Relaxed structures: ZrPd6Ga

One point defect at a time was put into ZrPd6Ga: Pd-on-Ga antisite; Pd vacancy (next to 8 Pd and 4 Zr). The perfect cell has 32 atoms. Its lattice was held, and the atoms relaxed.

ZrPd6Ga (P4/mmm), relaxed in r2SCAN+D3(BJ)-ATM:
{"group": "P4/mmm", "cell": {"a": 3.958, "c": 7.772}, "sites": [["Ga", "1b", 0, 0, 0.5], ["Pd", "1c", 0.5, 0.5, 0], ["Pd", "1d", 0.5, 0.5, 0.5], ["Pd", "4i", 0, 0.5, 0.2562], ["Zr", "1a", 0, 0, 0]]}

A neutral Pd-on-Ga antisite in ZrPd6Ga (P4/mmm), 32-atom cell, relaxed in r2SCAN:
{"group": "I4/mmm", "cell": {"a": 7.936, "c": 15.593}, "sites": [["Ga", "2b", 0, 0, 0.5], ["Ga", "4c", 0, 0.5, 0], ["Pd", "2a", 0, 0, 0], ["Pd", "8f", 0.25, 0.25, 0.25], ["Pd", "8h", 0.2486, 0.2486, 0.5], ["Pd", "16n", 0, 0.2487, 0.3774], ["Pd", "16n", 0, 0.2527, 0.1233], ["Zr", "4d", 0, 0.5, 0.25], ["Zr", "4e", 0, 0, 0.248]]}

A neutral Pd-on-Ga antisite in ZrPd6Ga (P4/mmm), 32-atom cell, relaxed in PBEsol:
{"group": "I4/mmm", "cell": {"a": 7.881, "c": 15.481}, "sites": [["Ga", "2b", 0, 0, 0.5], ["Ga", "4c", 0, 0.5, 0], ["Pd", "2a", 0, 0, 0], ["Pd", "8f", 0.25, 0.25, 0.25], ["Pd", "8h", 0.2499, 0.2499, 0.5], ["Pd", "16n", 0, 0.249, 0.3777], ["Pd", "16n", 0, 0.252, 0.1233], ["Zr", "4d", 0, 0.5, 0.25], ["Zr", "4e", 0, 0, 0.2485]]}

A neutral Pd-on-Ga antisite in ZrPd6Ga (P4/mmm), 32-atom cell, relaxed in r2SCAN+D3(BJ)-ATM:
{"group": "I4/mmm", "cell": {"a": 7.916, "c": 15.544}, "sites": [["Ga", "2b", 0, 0, 0.5], ["Ga", "4c", 0, 0.5, 0], ["Pd", "2a", 0, 0, 0], ["Pd", "8f", 0.25, 0.25, 0.25], ["Pd", "8h", 0.2488, 0.2488, 0.5], ["Pd", "16n", 0, 0.2487, 0.3776], ["Pd", "16n", 0, 0.2527, 0.1233], ["Zr", "4d", 0, 0.5, 0.25], ["Zr", "4e", 0, 0, 0.2481]]}

A neutral Pd vacancy (next to 8 Pd and 4 Zr) in ZrPd6Ga (P4/mmm), 32-atom cell, relaxed in r2SCAN:
{"group": "I4/mmm", "cell": {"a": 7.936, "c": 15.593}, "sites": [["Ga", "8f", 0.25, 0.25, 0.25], ["Pd", "2a", 0, 0, 0], ["Pd", "4c", 0, 0.5, 0], ["Pd", "4d", 0, 0.5, 0.25], ["Pd", "4e", 0, 0, 0.2507], ["Pd", "16n", 0, 0.247, 0.3739], ["Pd", "16n", 0, 0.2503, 0.1275], ["Zr", "8h", 0.2459, 0.2459, 0.5]]}

A neutral Pd vacancy (next to 8 Pd and 4 Zr) in ZrPd6Ga (P4/mmm), 32-atom cell, relaxed in PBEsol:
{"group": "I4/mmm", "cell": {"a": 7.881, "c": 15.481}, "sites": [["Ga", "8f", 0.25, 0.25, 0.25], ["Pd", "2a", 0, 0, 0], ["Pd", "4c", 0, 0.5, 0], ["Pd", "4d", 0, 0.5, 0.25], ["Pd", "4e", 0, 0, 0.2503], ["Pd", "16n", 0, 0.2472, 0.3735], ["Pd", "16n", 0, 0.2503, 0.1272], ["Zr", "8h", 0.2455, 0.2455, 0.5]]}

A neutral Pd vacancy (next to 8 Pd and 4 Zr) in ZrPd6Ga (P4/mmm), 32-atom cell, relaxed in r2SCAN+D3(BJ)-ATM:
{"group": "I4/mmm", "cell": {"a": 7.916, "c": 15.544}, "sites": [["Ga", "8f", 0.25, 0.25, 0.25], ["Pd", "2b", 0, 0, 0.5], ["Pd", "4c", 0, 0.5, 0], ["Pd", "4d", 0, 0.5, 0.25], ["Pd", "4e", 0, 0, 0.2492], ["Pd", "16n", 0, 0.247, 0.1261], ["Pd", "16n", 0, 0.2502, 0.3724], ["Zr", "8h", 0.2459, 0.2459, 0]]}
